Relaxed structures: Cu2HgPbS3Se

The Cu and Hg atoms of Cu2HgPbS3Se were arranged in different patterns on the sites that they share. All patterns used one cell of 16 atoms with 6 of these sites, and the atoms and the lattice relaxed.

Cu2HgPbS3Se (P1), P1 order with 67% unlike pairs, relaxed in r2SCAN (VASP):
16
Lattice="-0.0085 -4.0157 -5.6552 -0.0049 4.0402 -5.6728 8.0612 0.0037 -0.0469" pbc="T T T"
Cu 2.083 0.035 -8.644
Pb 5.975 0.039 -8.604
Se 0.212 -0.173 -7.105
S 3.79 0.201 -7.135
Hg 8.029 2.088 -5.76
Cu 8.028 -2.094 -5.69
Hg 3.997 -1.942 -5.728
Cu 3.999 1.932 -5.676
S 6.207 -1.792 -4.368
S 5.863 1.826 -4.365
S 2.178 2.234 -4.354
S 1.83 -2.204 -4.333
Cu 6.121 0.024 -3.003
Pb 1.951 0.025 -2.917
Se 4.249 -0.183 -1.464
S 7.827 0.191 -1.494

Cu2HgPbS3Se (P1), P1 order with 67% unlike pairs, relaxed in PBEsol (VASP):
16
Lattice="-0.0082 -3.9852 -5.6129 -0.0117 4.0071 -5.6286 7.9957 -0.0034 -0.0419" pbc="T T T"
Cu 2.067 0.033 -8.579
Pb 5.92 0.034 -8.532
S 3.737 0.191 -7.068
Se 0.223 -0.176 -7.045
Hg 3.961 -1.934 -5.676
Hg 7.958 2.06 -5.705
Cu 7.963 -2.085 -5.647
Cu 3.963 1.913 -5.633
S 1.811 -2.198 -4.307
S 6.154 -1.771 -4.342
S 5.808 1.796 -4.335
S 2.155 2.227 -4.329
Cu 6.075 0.02 -2.979
Pb 1.932 0.025 -2.89
S 7.745 0.179 -1.468
Se 4.231 -0.188 -1.445

Cu2HgPbS3Se (P1), P1 order with 50% unlike pairs, relaxed in PBEsol (VASP):
16
Lattice="-0.015 -3.9704 -5.6023 -0.0235 4.0347 -5.6482 7.9706 -0.0083 -0.0285" pbc="T T T"
Pb 5.838 0.09 -8.632
Hg 2.088 0.165 -8.595
Se 0.013 -0.164 -6.991
S 3.942 0.018 -6.864
Cu 4.039 1.956 -5.716
Hg 7.863 2.119 -5.693
Cu 7.859 -2.1 -5.566
Cu 4.021 -1.905 -5.64
S 1.974 -1.982 -4.599
S 2.153 2.032 -4.462
S 5.939 -1.73 -4.421
S 5.77 1.767 -4.282
Cu 5.98 -0.034 -2.943
Pb 1.971 -0.009 -2.808
S 7.661 0.171 -1.449
Se 4.235 -0.015 -1.266

Cu2HgPbS3Se (Cc), relaxed in PBEsol (VASP):
{"group": "Cc", "cell": {"a": 11.243, "b": 8.039, "c": 7.93, "beta": 90.21}, "sites": [["Cu", "4a", 0.0123, 0.2406, 0.239], ["Cu", "4a", 0.2424, 0.011, 0.5015], ["Hg", "4a", 0.2631, 0.4927, 0.5057], ["Pb", "4a", 0.007, 0.2392, 0.7581], ["S", "4a", 0.1205, 0.4766, 0.2529], ["S", "4a", 0.1442, 0.0312, 0.2491], ["S", "4a", 0.3757, 0.2246, 0.5301], ["Se", "4a", 0.3756, 0.2255, 0.9711]]}
